Crystal record: OsPAs (Pmn21)

The starting structure is that of OsP2 (Pnnm), with half of the P replaced by As in one ordered arrangement.

Method
VASP relaxed the cell in PBE, with PBE PAW potentials (P, As, Os), a 450 eV cutoff, Gaussian smearing of 0.02 eV. That geometry also served for G0W0@PBE (VASP) and r2SCAN (our DFT code). A copy was also relaxed with the machine-learned potential MACE-MPA-0.

Computing times, on virtual CPUs of a shared Intel Xeon (Granite Rapids) server
Method | k-points | One run
PBE (VASP) | 9×5×4 | not given
r2SCAN (our DFT code) | 9×5×4 | 46 s on 1 CPU
HSEsol (our DFT code) | 5×3×3 | 91 s on 2 CPUs
G0W0@PBE (VASP) | 4×2×2 | not given
MACE-MPA-0 | n/a | under 1 s on 1 CPU
One run is the wall time to compute the 6-atom cell from scratch, at fixed geometry with those k-points, plus any analysis of its bands, orbitals and charges, which differs between methods.

The G0W0@PBE gap is rough, as its k-mesh is coarse. Spin-orbit coupling is left out of the properties listed below, though the crystal holds Os. The formation energy's elemental references include orthorhombic P. In PBE, the conduction edge lies off the points of symmetry and was only roughly located, which at times puts the electron mass 10% or more off. In PBE, the valence edge lies off the points of symmetry and was only roughly located, which at times puts the hole mass 10% or more off.

Structure
The crystal is orthorhombic (Pmn21). Its primitive cell in POSCAR format:
OsPAs
1.0
2.9969 0 0
0 5.3128 0
0 0 6.0932
P As Os
2 2 2
Direct
0.5 0.4237 0.1342
0 0.5763 0.6342
0.5 0.089 0.8712
0 0.911 0.3712
0.5 0.268 0.4947
0 0.732 0.9947

Properties
Property | Method and value
Band gap (eV) | PBE gives 0.73, G0W0@PBE gives 1.04, r2SCAN gives 0.88
Formation energy (eV/atom) | PBE gives −0.373, MACE-MPA-0 gives −0.385
Volume per atom (Å³) | PBE gives 16.17, MACE-MPA-0 gives 15.99
Bulk modulus (GPa) | PBE gives 187, MACE-MPA-0 gives 204
Harmonic-mean electron mass (m_e) | PBE gives 0.806, r2SCAN gives 0.768
Harmonic-mean hole mass (m_e) | PBE gives 1.08, r2SCAN gives 1.03
Shear modulus (GPa) | PBE gives 135, MACE-MPA-0 gives 132

In PBE the gap is indirect; the valence edge is mainly Os d. The hybrid HSEsol in our DFT code disagrees on the band gap, giving 1.35 eV.

Stability
At 0 K, PBE finds no imaginary vibration at the zone centre.